Relaxed structures: Be2GeSiAs4

In Be2GeSiAs4, every As atom was replaced by Sb or Bi. Each began in the structure of Be2GeSiAs4, and the atoms and the lattice relaxed within its symmetry.

Be2GeSiSb4 (I-4), relaxed in PBEsol (GPAW):
{"group": "I-4", "cell": {"a": 5.802, "c": 11.64}, "sites": [["Be", "2a", 0, 0, 0], ["Be", "2c", 0, 0.5, 0.25], ["Ge", "2b", 0, 0, 0.5], ["Sb", "8g", 0.2223, 0.7545, 0.1267], ["Si", "2d", 0, 0.5, 0.75]]}

Be2GeSiBi4 (I-4), relaxed in PBEsol (GPAW):
{"group": "I-4", "cell": {"a": 5.996, "c": 12.094}, "sites": [["Be", "2a", 0, 0, 0], ["Be", "2c", 0, 0.5, 0.25], ["Bi", "8g", 0.2198, 0.2456, 0.1266], ["Ge", "2b", 0, 0, 0.5], ["Si", "2d", 0, 0.5, 0.75]]}
